Crystal record: ScGaAl2N4 (P1)

ScGaAl2N4 was modelled from ScGaAl2N4 (Pm; itself made from GaAlN2 by substitution) by rearranging the Al and Sc atoms into a pattern of space group P1.

How was it computed?
HSE06: hybrid DFT (our DFT code), gave the structure
G0W0@HSE06: many-body GW (VASP), at the HSE06 geometry
r2SCAN: meta-GGA DFT (our DFT code), relaxed for itself

Computing times, on virtual CPUs of a shared Intel Xeon server
Method | k-points | One run
HSE06 (our DFT code) | 4×4×4 | 5.4 min on 12 CPUs
r2SCAN (our DFT code) | 6×6×6 | 2.1 min on 12 CPUs
rMS-RPBEl (VASP) | 6×6×6 | not given
r2SCAN+rVV10 (our DFT code) | 6×6×6 | 4.8 min on 2 CPUs
DD-r2SCANH (our DFT code) | 3×3×3 | 3.5 min on 8 CPUs
G0W0@HSE06 (VASP) | 2×2×2 | not given
evGW0@r2SCAN (VASP) | 2×2×2 | not given
One run is the wall time to compute the 16-atom cell from scratch, at fixed geometry with those k-points, plus any analysis of its bands, orbitals and charges, which differs between methods. One run of DD-r2SCANH (our DFT code) leaves out the run for its permittivity. Semilocal runs correct the energies, forces and stresses of HSE06 (our DFT code) for a coarse k-mesh, and a single run's time leaves them out.

The G0W0@HSE06 gap is rough, as its basis and k-mesh aren't fully converged.

Where are the atoms?
The crystal is triclinic (P1). Its primitive cell in extended XYZ format, in Å:
16
Lattice="-5.1027 -3.2387 -0.0029 5.0983 -3.2318 0.0036 0.0059 3.2347 5.602" pbc="T T T"
N 0.636 -0.017 2.004
N 0.539 -3.22 1.876
N -1.951 -3.327 0.008
N 3.082 -3.144 0.017
N 0.601 1.532 4.623
N 0.53 -1.533 4.613
N -1.947 -1.605 2.829
N 3.269 -1.631 2.701
Al -0.008 -0.014 5.592
Al -0.032 -1.598 2.818
Al -5.049 -1.64 2.794
Al -2.563 -1.631 4.666
Sc -5.066 -3.225 0.036
Sc 2.588 -1.604 4.625
Ga -2.512 -3.253 1.881
Ga 2.515 -3.215 1.867

What is known of its stability?
In HSE06 another ordering, of space group Pm, lies 15 meV/atom lower.

What does the calculation predict?
Method | Band gap (eV) | Formation energy (eV/atom) | Volume per atom (Å³) | Harmonic-mean electron mass (m_e)
HSE06 | 4.50 | −1.276 | 11.56 | n/a
G0W0@HSE06 | 5.07 | n/a | n/a | n/a
r2SCAN | 3.69 | −1.385 | 11.58 | 0.306

In HSE06 the gap is nearly direct in this ordered cell. The self-consistent evGW0@r2SCAN in the program VASP gives a band gap of 4.80 eV.